Relaxed structures: Si6C

A uniaxial stress strained Si6C along [11-20]. Positive strain is tensile. Indices refer to the conventional cell of the ordered crystal (R3m). On the cubic axes of the simpler crystal in which C and Si aren't told apart, [11-20] is of the type <110>. The atoms and the rest of the lattice relaxed, so that the only stress is the imposed one.

Si6C (R3m), relaxed in PBEsol (VASP):
{"group": "R3m", "cell": {"a": 3.622, "c": 63.377}, "sites": [["C", "3a", 0, 0, 0.1801], ["C", "3a", 0, 0, 0.3212], ["Si", "3a", 0, 0, 0.0326], ["Si", "3a", 0, 0, 0.0694], ["Si", "3a", 0, 0, 0.2102], ["Si", "3a", 0, 0, 0.3513], ["Si", "3a", 0, 0, 0.468], ["Si", "3a", 0, 0, 0.5049], ["Si", "3a", 0, 0, 0.6091], ["Si", "3a", 0, 0, 0.646], ["Si", "3a", 0, 0, 0.7503], ["Si", "3a", 0, 0, 0.7872], ["Si", "3a", 0, 0, 0.8914], ["Si", "3a", 0, 0, 0.9283]]}

Si6C (R3m), -0.75% uniaxial strain along [11-20], relaxed in PBEsol (VASP):
{"group": "Cm", "cell": {"a": 6.289, "b": 3.594, "c": 21.249, "beta": 95.55}, "sites": [["C", "2a", 0.1788, 0.5, 0.0364], ["C", "2a", 0.32, 0.5, 0.4598], ["Si", "2a", 0.0317, 0.5, 0.5959], ["Si", "2a", 0.0726, 0, 0.2153], ["Si", "2a", 0.1078, 0, 0.3256], ["Si", "2a", 0.1491, 0.5, 0.9461], ["Si", "2a", 0.2137, 0, 0.6386], ["Si", "2a", 0.2494, 0, 0.7491], ["Si", "2a", 0.2904, 0.5, 0.3695], ["Si", "2a", 0.3532, 0, 0.0618], ["Si", "2a", 0.3906, 0, 0.1725], ["Si", "2a", 0.4316, 0.5, 0.792], ["Si", "2a", 0.4666, 0.5, 0.9022], ["Si", "2a", 0.4944, 0, 0.4852]]}

Si6C (R3m), -1.5% uniaxial strain along [11-20], relaxed in PBEsol (VASP):
{"group": "Cm", "cell": {"a": 6.304, "b": 3.567, "c": 21.27, "beta": 95.46}, "sites": [["C", "2a", 0.1789, 0.5, 0.0364], ["C", "2a", 0.3202, 0.5, 0.4598], ["Si", "2a", 0.0314, 0.5, 0.5957], ["Si", "2a", 0.0736, 0, 0.2154], ["Si", "2a", 0.107, 0, 0.3255], ["Si", "2a", 0.1496, 0.5, 0.9463], ["Si", "2a", 0.2145, 0, 0.6386], ["Si", "2a", 0.2491, 0, 0.749], ["Si", "2a", 0.2911, 0.5, 0.3696], ["Si", "2a", 0.3524, 0, 0.0618], ["Si", "2a", 0.3903, 0, 0.1724], ["Si", "2a", 0.4325, 0.5, 0.7922], ["Si", "2a", 0.4658, 0.5, 0.9022], ["Si", "2a", 0.4936, 0, 0.4851]]}

Si6C (R3m), -2.25% uniaxial strain along [11-20], relaxed in PBEsol (VASP):
{"group": "Cm", "cell": {"a": 6.318, "b": 3.54, "c": 21.292, "beta": 95.38}, "sites": [["C", "2a", 0.1791, 0.5, 0.0365], ["C", "2a", 0.3203, 0.5, 0.4598], ["Si", "2a", 0.0312, 0.5, 0.5955], ["Si", "2a", 0.0745, 0, 0.2155], ["Si", "2a", 0.1063, 0, 0.3254], ["Si", "2a", 0.1501, 0.5, 0.9464], ["Si", "2a", 0.2155, 0, 0.6387], ["Si", "2a", 0.2487, 0, 0.7489], ["Si", "2a", 0.2915, 0.5, 0.3697], ["Si", "2a", 0.3516, 0, 0.0618], ["Si", "2a", 0.3901, 0, 0.1722], ["Si", "2a", 0.4333, 0.5, 0.7923], ["Si", "2a", 0.465, 0.5, 0.9021], ["Si", "2a", 0.4928, 0, 0.4851]]}

Si6C (R3m), -2.25% uniaxial strain along [11-20], other dimensions held, relaxed in PBEsol (VASP):
{"group": "Cm", "cell": {"a": 6.273, "b": 3.54, "c": 21.229, "beta": 95.65}, "sites": [["C", "2a", 0.1796, 0, 0.54], ["C", "2a", 0.3212, 0, 0.9633], ["Si", "2a", 0.0062, 0.5, 0.515], ["Si", "2a", 0.0356, 0, 0.0979], ["Si", "2a", 0.067, 0, 0.2076], ["Si", "2a", 0.1096, 0.5, 0.8279], ["Si", "2a", 0.1477, 0.5, 0.9383], ["Si", "2a", 0.2091, 0, 0.6302], ["Si", "2a", 0.2513, 0.5, 0.2512], ["Si", "2a", 0.2841, 0.5, 0.3613], ["Si", "2a", 0.3509, 0, 0.0535], ["Si", "2a", 0.3941, 0.5, 0.6747], ["Si", "2a", 0.4254, 0.5, 0.7845], ["Si", "2a", 0.4682, 0, 0.4046]]}
